Crystal record: SrPdCdGa2 (P4/nmm)

The starting structure is that of SrAu2Ga2 (P4/nmm), with Au replaced by equal parts of Pd and Cd in one ordered arrangement.

GPAW relaxed the cell in PBEsol, with GPAW's PBE PAW data sets, plane waves to 550 eV, Gaussian smearing of 0.1 eV. A copy was also relaxed with the machine-learned potential PET-OMat-S.

Computing times, on virtual CPUs of a shared server
Method | k-points | One run
PBEsol (GPAW) | 7×7×3 | 1.8 min on 2 CPUs
PET-OMat-S | n/a | under 1 s on 1 CPU
One run is the wall time to compute the 10-atom cell from scratch, at fixed geometry with those k-points, plus any analysis of its bands, orbitals and charges, which differs between methods.

The density of states is a broadened average over interpolated bands, and can be 20% or more from the value at the Fermi level itself.

The crystal is tetragonal, P4/nmm (No. 129, origin choice 1), with a = 4.405 Å, c = 10.904 Å. Its sites are Ga 2c (0, 1/2, 0.1566), 2b (0, 0, 1/2); Sr 2c (1/2, 0, 0.2622); Pd 2c (0, 1/2, 0.3852); Cd 2a (0, 0, 0).

At 0 K, PET-OMat-S finds no imaginary vibration in a supercell of 40 atoms.

Method | Formation energy (eV/atom) | Volume per atom (Å³) | Bulk modulus (GPa) | Density of states at E_F (states/eV per atom)
PBEsol | −0.562 | 21.16 | n/a | 0.49
PET-OMat-S | −0.538 | 22.48 | 56 | n/a

It has no band gap in PBEsol. With 9×9×4 k-points in place of 7×7×3, PBEsol gives a density of states at E_F of 0.55 states/eV per atom.